Trigonal Cr3Mn7Al16 from first principles

The starting structure is that of Mn5Al8 (R3m), with the Mn on one of its sites replaced by Cr.

Method
VASP relaxed the atoms and the lattice in PBE, with PBE PAW potentials (Al, Cr_pv, Mn_pv), a 520 eV cutoff, Gaussian smearing of 0.1 eV and 4×4×4 k-points along the computed cell's own vectors. The spins are collinear and spin–orbit coupling is left out, so no moment has an orbital part. An atom's moment is the part within a sphere round it, so the atoms' moments needn't add up to the cell's. In a test, such moments on V to Ni lay typically 0.2 to 0.4 μB from measured ordered moments. In a test, a search of spin orders like the one below ended with antiparallel spins for three in four known antiferromagnets, and with parallel ones for seven in eight ferromagnets.

Computing times, on virtual CPUs of a shared Intel Xeon server
Method | k-points | Work | Runs | Total CPU time
PBE (VASP) | 4×4×4 | 1 cell of 26 atoms, relaxed | 4 | 16 h
A total includes any relaxation, mostly from another method's geometry, and further runs for band edges, spin states, other properties or references, whose cells and meshes can differ.

The PBE formation energy is against the pure elements, each relaxed by the same method, and has no fitted corrections. In a test on known compounds, such values lay typically 0.05 eV per atom from measured enthalpies, and over 0.18 in one case of ten. It doesn't show whether the crystal is stable against other compounds.

Structure
The crystal is trigonal, R3m (No. 160, hexagonal axes), with a = 12.674 Å, c = 7.770 Å. These and the sites are of the conventional cell, and the computed one has 26 atoms.

Element | Site | Position | Spin moment in PBE (μB)
Al | 3a | 0, 0, 0.6927 | 0.01
Al | 9b | 0.5478, 0.0957, 0.0998 | −0.01
Al | 9b | 0.1494, 0.0747, 0.4124 | −0.02
Al | 9b | 0.0988, 0.5494, 0.2895 | −0.01
Al | 18c | 0.3420, 0.0518, 0.3247 | −0.02
Cr | 9b | 0.1145, 0.2291, 0.2463 | 1.31
Mn | 3a | 0, 0, 0.1601 | −0.58
Mn | 9b | 0.5274, 0.2637, 0.2675 | −0.57
Mn | 9b | 0.2292, 0.1146, 0.1035 | 1.63

Results
Property | Method and value
Net spin moment of the 26-atom cell | PBE gives 6.38 μB
Formation energy | PBE gives −0.146 eV/atom
Volume | PBE gives 13.86 Å³ per atom

In PBE the state given has antiparallel spins that don't cancel, and no gap or one of under 0.1 eV. Its spins started with sizes of 3 μB on Cr and 4 μB on Mn. The crystal was first relaxed from a start with parallel spins, and two other patterns of signs were then tried at that geometry. The first state is the one given. The nearest other had antiparallel spins that cancel, and lay 34 meV per atom of Cr or Mn above it. An order that wasn't tried may lie lower. The relaxation kept the symmetry of the atoms and their starting spins. Any distortions of under 0.02 Å were then averaged out.